Relaxed structures: ZrSiO4

In ZrSiO4, every O atom was replaced by S or Se. Each began in the structure of ZrSiO4, and the atoms and the lattice relaxed within its symmetry.

ZrSiS4 (I41/amd), unstable to distortion according to a learned potential, relaxed in HSE06 (VASP):
{"group": "I4_1/amd", "origin": 2, "cell": {"a": 8.302, "c": 7.325}, "sites": [["S", "16h", 0, 0.069, 0.6728], ["Si", "4a", 0, 0.25, 0.875], ["Zr", "4b", 0, 0.25, 0.375]]}

ZrSiS4 (I41/amd), unstable to distortion according to a learned potential, relaxed in PBEsol (VASP):
{"group": "I4_1/amd", "origin": 2, "cell": {"a": 8.242, "c": 7.341}, "sites": [["S", "16h", 0, 0.0675, 0.6713], ["Si", "4a", 0, 0.25, 0.875], ["Zr", "4b", 0, 0.25, 0.375]]}

ZrSiS4 (I41/amd), unstable to distortion according to a learned potential, relaxed in r2SCAN (VASP):
{"group": "I4_1/amd", "origin": 2, "cell": {"a": 8.322, "c": 7.359}, "sites": [["S", "16h", 0, 0.0685, 0.6743], ["Si", "4a", 0, 0.25, 0.875], ["Zr", "4b", 0, 0.25, 0.375]]}

ZrSiSe4 (I41/amd), unstable to distortion according to a learned potential, relaxed in PBEsol (VASP):
{"group": "I4_1/amd", "origin": 2, "cell": {"a": 8.661, "c": 7.827}, "sites": [["Se", "16h", 0, 0.0664, 0.6673], ["Si", "4a", 0, 0.25, 0.875], ["Zr", "4b", 0, 0.25, 0.375]]}

ZrSiSe4 (I41/amd), unstable to distortion according to a learned potential, relaxed in r2SCAN (VASP):
{"group": "I4_1/amd", "origin": 2, "cell": {"a": 8.751, "c": 7.832}, "sites": [["Se", "16h", 0, 0.0674, 0.6703], ["Si", "4a", 0, 0.25, 0.875], ["Zr", "4b", 0, 0.25, 0.375]]}

ZrSiSe4 (I41/amd), unstable to distortion according to a learned potential, relaxed in LDA (Quantum ESPRESSO):
{"group": "I4_1/amd", "origin": 2, "cell": {"a": 8.573, "c": 7.782}, "sites": [["Se", "16h", 0, 0.0659, 0.6674], ["Si", "4a", 0, 0.25, 0.875], ["Zr", "4b", 0, 0.25, 0.375]]}
